InAl3O6 (Cm)

The starting structure is that of Al2O3 (C2/m), with 1/4 of the Al replaced by In in one ordered arrangement.

Method
The geometry is from PBE (our DFT code, 420 eV cutoff) under symmetry constraints. Single-point runs followed with the hybrid HSE06@PBE (GPAW). Values from the machine-learned potential SevenNet-0 follow a separate relaxation.

Computing times, on virtual CPUs of a shared Intel Xeon (Granite Rapids) server
Method | k-points | One run
PBE (our DFT code) | 8×8×5 | 2 min on 1 CPU
mBJ (VASP) | 8×8×5 | not given
HSE06@PBE (GPAW) | 5×5×3 | not given
SevenNet-0 | n/a | under 1 s on 1 CPU
One run is the wall time to compute the 10-atom cell from scratch, at fixed geometry with those k-points, plus any analysis of its bands, orbitals and charges, which differs between methods.

Structure
The crystal is monoclinic (Cm). Its primitive cell in JSON:
{"lattice_angstrom": [[1.5346, 6.2027, 0.0001], [-1.5346, 6.2027, 0.0001], [0.0, -1.2976, 5.7172]], "species": ["O", "O", "O", "O", "O", "O", "Al", "Al", "Al", "In"], "fractional": [[0.1626, 0.1626, 0.0801], [0.8483, 0.8483, 0.8887], [0.4768, 0.4768, 0.2439], [0.5073, 0.5073, 0.739], [0.8359, 0.8359, 0.4477], [0.1804, 0.1804, 0.5978], [0.0847, 0.0847, 0.7906], [0.902, 0.902, 0.1983], [0.348, 0.348, 0.6924], [0.6541, 0.6541, 0.3215]]}

In has 6 O at 2.11 to 2.21 Å.

Properties
Property | PBE | HSE06@PBE | SevenNet-0
Band gap (eV) | 3.08 | 4.80 | n/a
Formation energy (eV/atom) | −2.560 | n/a | −2.631
Volume per atom (Å³) | 10.88 | n/a | 10.87
Bulk modulus (GPa) | 159 | n/a | 154
Harmonic-mean electron mass (m_e) | 0.337 | n/a | n/a

In PBE the gap is indirect; the valence edge is mainly O p.

Stability
At 0 K, PBE finds no imaginary vibration at the zone centre.